Relaxed structures: LiAlS2

In LiAlS2, every Al atom was replaced by Ga or In. Each began in the structure of LiAlS2, and the atoms and the lattice relaxed within its symmetry.

LiAlS2 (I-42d), relaxed in LDA (GPAW):
{"group": "I-42d", "cell": {"a": 5.489, "c": 10.103}, "sites": [["Al", "4b", 0, 0, 0.5], ["Li", "4a", 0, 0, 0], ["S", "8d", 0.228, 0.75, 0.625]]}

LiInS2 (I-42d), relaxed in LDA (GPAW):
{"group": "I-42d", "cell": {"a": 5.587, "c": 11.06}, "sites": [["In", "4b", 0, 0, 0.5], ["Li", "4a", 0, 0, 0], ["S", "8d", 0.2402, 0.75, 0.125]]}

LiGaS2 (I-42d), held on the lattice of LiAlS2, relaxed in r2SCAN (our DFT code):
{"group": "I-42d", "cell": {"a": 5.569, "c": 10.212}, "sites": [["Ga", "4b", 0, 0, 0.5], ["Li", "4a", 0, 0, 0], ["S", "8d", 0.229, 0.75, 0.625]]}

LiGaS2 (I-42d), held on the lattice of LiAlS2, relaxed in PBEsol (our DFT code):
{"group": "I-42d", "cell": {"a": 5.553, "c": 10.151}, "sites": [["Ga", "4b", 0, 0, 0.5], ["Li", "4a", 0, 0, 0], ["S", "8d", 0.2312, 0.75, 0.625]]}

LiGaS2 (I-42d), held on the lattice of LiAlS2, relaxed in LDA (GPAW):
{"group": "I-42d", "cell": {"a": 5.49, "c": 10.1}, "sites": [["Ga", "4b", 0, 0, 0.5], ["Li", "4a", 0, 0, 0], ["S", "8d", 0.2366, 0.75, 0.625]]}
